Relaxed structures: SiS2

In SiS2, a fraction x of the S atoms was replaced by Se. Every composition used one cell of 12 atoms with 8 of these sites, and the atoms and the lattice relaxed.

SiS2 (P-3m1), relaxed in vdW-DF-C09 (SIESTA):
{"group": "P-3m1", "cell": {"a": 3.293, "c": 5.689}, "sites": [["S", "2d", "1/3", "2/3", 0.2355], ["Si", "1a", 0, 0, 0]]}

Si2SeS3 (P-3m1), relaxed in rVV10 (our DFT code):
{"group": "P-3m1", "cell": {"a": 6.76, "c": 5.946}, "sites": [["S", "6i", 0.1674, 0.3349, 0.2207], ["Se", "2d", "1/3", "2/3", 0.7469], ["Si", "1a", 0, 0, 0], ["Si", "3e", 0, 0.5, 0]]}

Si2SeS3 (P-3m1), relaxed in r2SCAN+D3(BJ) (our DFT code):
{"group": "P-3m1", "cell": {"a": 6.648, "c": 5.959}, "sites": [["S", "6i", 0.1675, 0.335, 0.2169], ["Se", "2d", "1/3", "2/3", 0.7523], ["Si", "1a", 0, 0, 0], ["Si", "3e", 0, 0.5, 0]]}

Si2SeS3 (P-3m1), relaxed in LDA (VASP):
{"group": "P-3m1", "cell": {"a": 6.603, "c": 5.839}, "sites": [["S", "6i", 0.1676, 0.3352, 0.7775], ["Se", "2d", "1/3", "2/3", 0.2548], ["Si", "1a", 0, 0, 0], ["Si", "3e", 0, 0.5, 0]]}

Si2SeS3 (P-3m1), relaxed in r2SCAN+D4 (VASP):
{"group": "P-3m1", "cell": {"a": 6.651, "c": 6.011}, "sites": [["S", "6i", 0.1675, 0.3351, 0.2148], ["Se", "2d", "1/3", "2/3", 0.754], ["Si", "1a", 0, 0, 0], ["Si", "3e", 0, 0.5, 0]]}

SiSeS (P2/m), relaxed in HSE06+D3 (VASP):
{"group": "P2/m", "cell": {"a": 5.802, "b": 3.361, "c": 6.163, "beta": 91.16}, "sites": [["S", "2n", 0.1734, 0.5, 0.2049], ["Se", "2m", 0.3296, 0, 0.7646], ["Si", "1a", 0, 0, 0], ["Si", "1e", 0.5, 0.5, 0]]}

SiSeS (P2/m), relaxed in rVV10 (our DFT code):
{"group": "P2/m", "cell": {"a": 5.939, "b": 3.442, "c": 6.026, "beta": 91.2}, "sites": [["S", "2n", 0.1735, 0.5, 0.2147], ["Se", "2m", 0.3292, 0, 0.7533], ["Si", "1a", 0, 0, 0], ["Si", "1e", 0.5, 0.5, 0]]}

SiSeS (P2/m), relaxed in LDA (VASP):
{"group": "P2/m", "cell": {"a": 5.797, "b": 3.357, "c": 5.911, "beta": 91.01}, "sites": [["S", "2n", 0.1728, 0.5, 0.2166], ["Se", "2m", 0.3303, 0, 0.7517], ["Si", "1a", 0, 0, 0], ["Si", "1e", 0.5, 0.5, 0]]}

SiSeS (P2/m), relaxed in r2SCAN+D4 (VASP):
{"group": "P2/m", "cell": {"a": 5.839, "b": 3.383, "c": 6.097, "beta": 91.15}, "sites": [["S", "2n", 0.1732, 0.5, 0.2088], ["Se", "2m", 0.3296, 0, 0.7607], ["Si", "1a", 0, 0, 0], ["Si", "1e", 0.5, 0.5, 0]]}

SiSeS (P2/m), relaxed in vdW-DF-C09 (SIESTA):
{"group": "P2/m", "cell": {"a": 5.873, "b": 3.402, "c": 5.894, "beta": 91.06}, "sites": [["S", "2n", 0.1725, 0.5, 0.221], ["Se", "2m", 0.3297, 0, 0.748], ["Si", "1a", 0, 0, 0], ["Si", "1e", 0.5, 0.5, 0]]}

Si4Se7S (P3m1), relaxed in rVV10 (our DFT code):
{"group": "P3m1", "cell": {"a": 7.043, "c": 6.118}, "sites": [["S", "1a", 0, 0, 0.2135], ["Se", "1c", "2/3", "1/3", 0.7672], ["Se", "3d", 0.0021, 0.5011, 0.2403], ["Se", "3d", 0.1663, 0.3326, 0.7634], ["Si", "1b", "1/3", "2/3", 0.0017], ["Si", "3d", 0.329, 0.1645, 0.0022]]}

Si4Se7S (P3m1), relaxed in r2SCAN+D3(BJ) (our DFT code):
{"group": "P3m1", "cell": {"a": 6.905, "c": 6.125}, "sites": [["S", "1a", 0, 0, 0.2097], ["Se", "1c", "2/3", "1/3", 0.7723], ["Se", "3d", 0.0018, 0.5009, 0.235], ["Se", "3d", 0.1665, 0.333, 0.7684], ["Si", "1b", "1/3", "2/3", 0.0016], ["Si", "3d", 0.3294, 0.1647, 0.0021]]}

Si4Se7S (P3m1), relaxed in LDA (VASP):
{"group": "P3m1", "cell": {"a": 6.859, "c": 5.973}, "sites": [["S", "1a", 0, 0, 0.784], ["Se", "1c", "2/3", "1/3", 0.2348], ["Se", "3d", 0.0023, 0.5011, 0.7575], ["Se", "3d", 0.1663, 0.3326, 0.2391], ["Si", "1b", "1/3", "2/3", 0.9992], ["Si", "3d", 0.3293, 0.1647, 0.9975]]}

Si4Se7S (P3m1), relaxed in r2SCAN+D4 (VASP):
{"group": "P3m1", "cell": {"a": 6.912, "c": 6.184}, "sites": [["S", "1a", 0, 0, 0.2073], ["Se", "1c", "2/3", "1/3", 0.7743], ["Se", "3d", 0.0018, 0.5009, 0.233], ["Se", "3d", 0.1666, 0.3332, 0.7705], ["Si", "1b", "1/3", "2/3", 0.0018], ["Si", "3d", 0.3294, 0.1647, 0.002]]}

SiSe2 (P-3m1), relaxed in vdW-DF-C09 (SIESTA):
{"group": "P-3m1", "cell": {"a": 3.506, "c": 6.016}, "sites": [["Se", "2d", "1/3", "2/3", 0.759], ["Si", "1a", 0, 0, 0]]}
